Relaxed structures: ScBi2FeO6

Biaxial strain was applied to ScBi2FeO6 in the (0001) plane. Positive strain is tensile. The atoms and the rest of the lattice relaxed, so that the only stress is the imposed one.

ScBi2FeO6 (R3), -2% biaxial strain in the (0001) plane, spin-polarized, relaxed in PBE (GPAW):
{"group": "R3", "cell": {"a": 5.601, "c": 14.619}, "sites": [["Bi", "3a", 0, 0, 0.4978], ["Bi", "3a", 0, 0, 0.9959], ["Fe", "3a", 0, 0, 0.779], ["O", "9b", 0.0142, 0.4284, 0.0497], ["O", "9b", 0.0235, 0.5953, 0.548], ["Sc", "3a", 0, 0, 0.2805]]}

ScBi2FeO6 (R3), +2% biaxial strain in the (0001) plane, spin-polarized, relaxed in PBE (GPAW):
{"group": "R3", "cell": {"a": 5.83, "c": 14.261}, "sites": [["Bi", "3a", 0, 0, 0.0078], ["Bi", "3a", 0, 0, 0.5036], ["Fe", "3a", 0, 0, 0.2246], ["O", "9b", 0.1017, 0.7428, 0.7835], ["O", "9b", 0.1056, 0.3506, 0.2819], ["Sc", "3a", 0, 0, 0.7216]]}

ScBi2FeO6 (R3), +2% biaxial strain in the (0001) plane, other dimensions held, spin-polarized, relaxed in PBE (GPAW):
{"group": "R3", "cell": {"a": 5.83, "c": 14.396}, "sites": [["Bi", "3a", 0, 0, 0.0092], ["Bi", "3a", 0, 0, 0.505], ["Fe", "3a", 0, 0, 0.2245], ["O", "9b", 0.1033, 0.745, 0.7832], ["O", "9b", 0.1078, 0.3503, 0.2814], ["Sc", "3a", 0, 0, 0.7214]]}
